Relaxed structures: Nb5WC3

In Nb5WC3, one W atom in 4 was replaced by Zr or Ta. All runs used one cell of 36 atoms, in which the atoms and the lattice relaxed.

Nb5WC3 (P3m1), relaxed in r2SCAN+SOC:
{"group": "P3m1", "cell": {"a": 3.121, "c": 14.739}, "sites": [["C", "1b", "1/3", "2/3", 0.0008], ["C", "1b", "1/3", "2/3", 0.3392], ["C", "1b", "1/3", "2/3", 0.6624], ["Nb", "1a", 0, 0, 0.0856], ["Nb", "1a", 0, 0, 0.7467], ["Nb", "1c", "2/3", "1/3", 0.2546], ["Nb", "1c", "2/3", "1/3", 0.5776], ["Nb", "1c", "2/3", "1/3", 0.9162], ["W", "1a", 0, 0, 0.4168]]}

Nb5WC3 (P3m1), relaxed in HSE12s:
{"group": "P3m1", "cell": {"a": 3.099, "c": 14.665}, "sites": [["C", "1b", "1/3", "2/3", 0.3375], ["C", "1b", "1/3", "2/3", 0.6612], ["C", "1b", "1/3", "2/3", 0.9991], ["Nb", "1a", 0, 0, 0.2536], ["Nb", "1a", 0, 0, 0.9148], ["Nb", "1c", "2/3", "1/3", 0.0833], ["Nb", "1c", "2/3", "1/3", 0.4218], ["Nb", "1c", "2/3", "1/3", 0.7449], ["W", "1a", 0, 0, 0.5838]]}

Zr substituting for W in Nb5WC3 (P3m1), 1 in 4, relaxed in r2SCAN:
{"group": "P3m1", "cell": {"a": 6.255, "c": 14.855}, "sites": [["C", "1c", "2/3", "1/3", 0.3347], ["C", "1c", "2/3", "1/3", 0.6624], ["C", "1c", "2/3", "1/3", 0.9995], ["C", "3d", 0.1666, 0.3332, 0.9996], ["C", "3d", 0.1669, 0.3337, 0.3354], ["C", "3d", 0.1708, 0.3416, 0.6648], ["Nb", "1a", 0, 0, 0.2514], ["Nb", "1a", 0, 0, 0.9155], ["Nb", "1b", "1/3", "2/3", 0.0834], ["Nb", "1b", "1/3", "2/3", 0.423], ["Nb", "1b", "1/3", "2/3", 0.7497], ["Nb", "3d", 0.0016, 0.5008, 0.2514], ["Nb", "3d", 0.3331, 0.1665, 0.7474], ["Nb", "3d", 0.3334, 0.1667, 0.0836], ["Nb", "3d", 0.3371, 0.1685, 0.418], ["Nb", "3d", 0.5003, 0.0005, 0.9155], ["W", "3d", 0.0001, 0.5, 0.5853], ["Zr", "1a", 0, 0, 0.5777]]}

Zr substituting for W in Nb5WC3 (P3m1), 1 in 4, relaxed in PBEsol:
{"group": "P3m1", "cell": {"a": 6.212, "c": 14.751}, "sites": [["C", "1c", "2/3", "1/3", 0.3343], ["C", "1c", "2/3", "1/3", 0.6628], ["C", "1c", "2/3", "1/3", 0.9996], ["C", "3d", 0.1666, 0.3332, 0.9996], ["C", "3d", 0.1669, 0.3338, 0.3354], ["C", "3d", 0.1704, 0.3407, 0.6649], ["Nb", "1a", 0, 0, 0.2517], ["Nb", "1a", 0, 0, 0.9157], ["Nb", "1b", "1/3", "2/3", 0.0833], ["Nb", "1b", "1/3", "2/3", 0.4224], ["Nb", "1b", "1/3", "2/3", 0.7496], ["Nb", "3d", 0.0017, 0.5009, 0.2515], ["Nb", "3d", 0.3329, 0.1664, 0.7473], ["Nb", "3d", 0.3333, 0.1666, 0.0835], ["Nb", "3d", 0.3375, 0.1687, 0.4179], ["Nb", "3d", 0.5003, 0.0006, 0.9157], ["W", "3d", 0.0001, 0.5, 0.5853], ["Zr", "1a", 0, 0, 0.5775]]}

Zr substituting for W in Nb5WC3 (P3m1), 1 in 4, relaxed in r2SCAN+SOC:
{"group": "P3m1", "cell": {"a": 6.255, "c": 14.854}, "sites": [["C", "1c", "2/3", "1/3", 0.3347], ["C", "1c", "2/3", "1/3", 0.6624], ["C", "1c", "2/3", "1/3", 0.9995], ["C", "3d", 0.1666, 0.3332, 0.9996], ["C", "3d", 0.1669, 0.3338, 0.3354], ["C", "3d", 0.1707, 0.3415, 0.6648], ["Nb", "1a", 0, 0, 0.2514], ["Nb", "1a", 0, 0, 0.9155], ["Nb", "1b", "1/3", "2/3", 0.0834], ["Nb", "1b", "1/3", "2/3", 0.423], ["Nb", "1b", "1/3", "2/3", 0.7497], ["Nb", "3d", 0.0016, 0.5008, 0.2515], ["Nb", "3d", 0.3331, 0.1666, 0.7474], ["Nb", "3d", 0.3334, 0.1667, 0.0836], ["Nb", "3d", 0.337, 0.1685, 0.418], ["Nb", "3d", 0.5003, 0.0005, 0.9155], ["W", "3d", 0.0002, 0.5001, 0.5853], ["Zr", "1a", 0, 0, 0.5777]]}

Zr substituting for W in Nb5WC3 (P3m1), 1 in 4, relaxed in HSE12s:
{"group": "P3m1", "cell": {"a": 6.209, "c": 14.79}, "sites": [["C", "1c", "2/3", "1/3", 0.3346], ["C", "1c", "2/3", "1/3", 0.6629], ["C", "1c", "2/3", "1/3", 0.9995], ["C", "3d", 0.1665, 0.3331, 0.9995], ["C", "3d", 0.1668, 0.3337, 0.3352], ["C", "3d", 0.1706, 0.3413, 0.6651], ["Nb", "1a", 0, 0, 0.2517], ["Nb", "1a", 0, 0, 0.9159], ["Nb", "1b", "1/3", "2/3", 0.083], ["Nb", "1b", "1/3", "2/3", 0.4224], ["Nb", "1b", "1/3", "2/3", 0.7493], ["Nb", "3d", 0.0015, 0.5008, 0.2517], ["Nb", "3d", 0.3329, 0.1665, 0.747], ["Nb", "3d", 0.3334, 0.1667, 0.0831], ["Nb", "3d", 0.3369, 0.1684, 0.4174], ["Nb", "3d", 0.5002, 0.0005, 0.9159], ["W", "3d", 0.0002, 0.5001, 0.5859], ["Zr", "1a", 0, 0, 0.5781]]}

Zr substituting for W in Nb5WC3 (P3m1), 1 in 4, relaxed in HSE06:
{"group": "P3m1", "cell": {"a": 6.219, "c": 14.804}, "sites": [["C", "1c", "2/3", "1/3", 0.3346], ["C", "1c", "2/3", "1/3", 0.6629], ["C", "1c", "2/3", "1/3", 0.9995], ["C", "3d", 0.1666, 0.3331, 0.9995], ["C", "3d", 0.1668, 0.3337, 0.3353], ["C", "3d", 0.1705, 0.3411, 0.6651], ["Nb", "1a", 0, 0, 0.2516], ["Nb", "1a", 0, 0, 0.9159], ["Nb", "1b", "1/3", "2/3", 0.083], ["Nb", "1b", "1/3", "2/3", 0.4225], ["Nb", "1b", "1/3", "2/3", 0.7493], ["Nb", "3d", 0.0016, 0.5008, 0.2517], ["Nb", "3d", 0.3329, 0.1665, 0.7471], ["Nb", "3d", 0.3334, 0.1667, 0.0832], ["Nb", "3d", 0.3369, 0.1685, 0.4175], ["Nb", "3d", 0.5002, 0.0005, 0.9158], ["W", "3d", 0.0002, 0.5001, 0.5858], ["Zr", "1a", 0, 0, 0.5781]]}

Ta substituting for W in Nb5WC3 (P3m1), 1 in 4, relaxed in r2SCAN:
{"group": "P3m1", "cell": {"a": 6.245, "c": 14.79}, "sites": [["C", "1c", "2/3", "1/3", 0.3365], ["C", "1c", "2/3", "1/3", 0.6616], ["C", "1c", "2/3", "1/3", 0.9993], ["C", "3d", 0.1666, 0.3333, 0.9994], ["C", "3d", 0.1668, 0.3336, 0.3367], ["C", "3d", 0.1675, 0.3349, 0.6622], ["Nb", "1a", 0, 0, 0.2525], ["Nb", "1a", 0, 0, 0.9149], ["Nb", "1b", "1/3", "2/3", 0.0837], ["Nb", "1b", "1/3", "2/3", 0.4224], ["Nb", "1b", "1/3", "2/3", 0.7463], ["Nb", "3d", 0.0005, 0.5003, 0.2525], ["Nb", "3d", 0.3333, 0.1667, 0.7464], ["Nb", "3d", 0.3334, 0.1667, 0.0837], ["Nb", "3d", 0.3346, 0.1673, 0.4207], ["Nb", "3d", 0.5001, 0.0001, 0.9149], ["Ta", "1a", 0, 0, 0.5809], ["W", "3d", 0.5002, 0.0005, 0.584]]}

Ta substituting for W in Nb5WC3 (P3m1), 1 in 4, relaxed in PBEsol:
{"group": "P3m1", "cell": {"a": 6.202, "c": 14.696}, "sites": [["C", "1c", "2/3", "1/3", 0.3362], ["C", "1c", "2/3", "1/3", 0.662], ["C", "1c", "2/3", "1/3", 0.9994], ["C", "3d", 0.1667, 0.3333, 0.9994], ["C", "3d", 0.1668, 0.3336, 0.3365], ["C", "3d", 0.1675, 0.335, 0.6627], ["Nb", "1a", 0, 0, 0.2525], ["Nb", "1a", 0, 0, 0.9151], ["Nb", "1b", "1/3", "2/3", 0.0836], ["Nb", "1b", "1/3", "2/3", 0.422], ["Nb", "1b", "1/3", "2/3", 0.7466], ["Nb", "3d", 0.0005, 0.5003, 0.2525], ["Nb", "3d", 0.3333, 0.1666, 0.7465], ["Nb", "3d", 0.3333, 0.1667, 0.0836], ["Nb", "3d", 0.3347, 0.1673, 0.4203], ["Nb", "3d", 0.5001, 0.0001, 0.9151], ["Ta", "1a", 0, 0, 0.5809], ["W", "3d", 0.5002, 0.0004, 0.584]]}

Ta substituting for W in Nb5WC3 (P3m1), 1 in 4, relaxed in r2SCAN+SOC:
{"group": "P3m1", "cell": {"a": 6.245, "c": 14.786}, "sites": [["C", "1c", "2/3", "1/3", 0.3365], ["C", "1c", "2/3", "1/3", 0.6616], ["C", "1c", "2/3", "1/3", 0.9993], ["C", "3d", 0.1667, 0.3333, 0.9994], ["C", "3d", 0.1668, 0.3336, 0.3367], ["C", "3d", 0.1674, 0.3348, 0.6623], ["Nb", "1a", 0, 0, 0.2525], ["Nb", "1a", 0, 0, 0.9148], ["Nb", "1b", "1/3", "2/3", 0.0837], ["Nb", "1b", "1/3", "2/3", 0.4225], ["Nb", "1b", "1/3", "2/3", 0.7463], ["Nb", "3d", 0.0005, 0.5003, 0.2526], ["Nb", "3d", 0.3334, 0.1667, 0.0837], ["Nb", "3d", 0.3334, 0.1667, 0.7464], ["Nb", "3d", 0.3346, 0.1673, 0.4208], ["Nb", "3d", 0.5001, 0.0001, 0.9148], ["Ta", "1a", 0, 0, 0.5809], ["W", "3d", 0.5002, 0.0004, 0.584]]}

Ta substituting for W in Nb5WC3 (P3m1), 1 in 4, relaxed in HSE12s:
{"group": "P3m1", "cell": {"a": 6.2, "c": 14.72}, "sites": [["C", "1c", "2/3", "1/3", 0.3364], ["C", "1c", "2/3", "1/3", 0.662], ["C", "1c", "2/3", "1/3", 0.9993], ["C", "3d", 0.1666, 0.3332, 0.9993], ["C", "3d", 0.1668, 0.3336, 0.3366], ["C", "3d", 0.1675, 0.3349, 0.6628], ["Nb", "1a", 0, 0, 0.2527], ["Nb", "1a", 0, 0, 0.9153], ["Nb", "1b", "1/3", "2/3", 0.0832], ["Nb", "1b", "1/3", "2/3", 0.4219], ["Nb", "1b", "1/3", "2/3", 0.746], ["Nb", "3d", 0.0006, 0.5003, 0.2528], ["Nb", "3d", 0.3333, 0.1666, 0.7461], ["Nb", "3d", 0.3334, 0.1667, 0.0833], ["Nb", "3d", 0.3346, 0.1673, 0.4201], ["Nb", "3d", 0.5, 0.0001, 0.9153], ["Ta", "1a", 0, 0, 0.5812], ["W", "3d", 0.5002, 0.0004, 0.5846]]}

Ta substituting for W in Nb5WC3 (P3m1), 1 in 4, relaxed in HSE06:
{"group": "P3m1", "cell": {"a": 6.21, "c": 14.733}, "sites": [["C", "1c", "2/3", "1/3", 0.3364], ["C", "1c", "2/3", "1/3", 0.6621], ["C", "1c", "2/3", "1/3", 0.9993], ["C", "3d", 0.1666, 0.3333, 0.9993], ["C", "3d", 0.1668, 0.3336, 0.3366], ["C", "3d", 0.1674, 0.3348, 0.6627], ["Nb", "1a", 0, 0, 0.2527], ["Nb", "1a", 0, 0, 0.9152], ["Nb", "1b", "1/3", "2/3", 0.0833], ["Nb", "1b", "1/3", "2/3", 0.4219], ["Nb", "1b", "1/3", "2/3", 0.746], ["Nb", "3d", 0.0006, 0.5003, 0.2527], ["Nb", "3d", 0.3333, 0.1666, 0.7462], ["Nb", "3d", 0.3334, 0.1667, 0.0833], ["Nb", "3d", 0.3347, 0.1673, 0.4202], ["Nb", "3d", 0.5, 0.0001, 0.9152], ["Ta", "1a", 0, 0, 0.5812], ["W", "3d", 0.5003, 0.0005, 0.5844]]}
